Relaxed structures: Zr2GeSiO8

A uniaxial stress strained Zr2GeSiO8 along [001]. Positive strain is tensile. The atoms and the rest of the lattice relaxed, so that the only stress is the imposed one.

Zr2GeSiO8 (I-4), -1.2% uniaxial strain along [001], relaxed in PBEsol (VASP):
{"group": "I-4", "cell": {"a": 4.82, "c": 10.376}, "sites": [["Ge", "2d", 0, 0.5, 0.75], ["O", "8g", 0.165, 0.7491, 0.0798], ["O", "8g", 0.1674, 0.225, 0.6677], ["Si", "2a", 0, 0, 0], ["Zr", "2b", 0, 0, 0.5], ["Zr", "2c", 0, 0.5, 0.25]]}

Zr2GeSiO8 (I-4), -2.4% uniaxial strain along [001], relaxed in PBEsol (VASP):
{"group": "I-4", "cell": {"a": 4.834, "c": 10.25}, "sites": [["Ge", "2d", 0, 0.5, 0.75], ["O", "8g", 0.1641, 0.7491, 0.0803], ["O", "8g", 0.1668, 0.2252, 0.6673], ["Si", "2a", 0, 0, 0], ["Zr", "2b", 0, 0, 0.5], ["Zr", "2c", 0, 0.5, 0.25]]}

Zr2GeSiO8 (I-4), -3.6% uniaxial strain along [001], relaxed in PBEsol (VASP):
{"group": "I-4", "cell": {"a": 4.85, "c": 10.124}, "sites": [["Ge", "2d", 0, 0.5, 0.75], ["O", "8g", 0.1633, 0.7492, 0.0808], ["O", "8g", 0.1662, 0.2254, 0.667], ["Si", "2a", 0, 0, 0], ["Zr", "2b", 0, 0, 0.5], ["Zr", "2c", 0, 0.5, 0.25]]}

Zr2GeSiO8 (I-4), -3.6% uniaxial strain along [001], other dimensions held, relaxed in PBEsol (VASP):
{"group": "I-4", "cell": {"a": 4.806, "c": 10.124}, "sites": [["Ge", "2d", 0, 0.5, 0.75], ["O", "8g", 0.1649, 0.7497, 0.0813], ["O", "8g", 0.1675, 0.226, 0.6665], ["Si", "2a", 0, 0, 0], ["Zr", "2b", 0, 0, 0.5], ["Zr", "2c", 0, 0.5, 0.25]]}
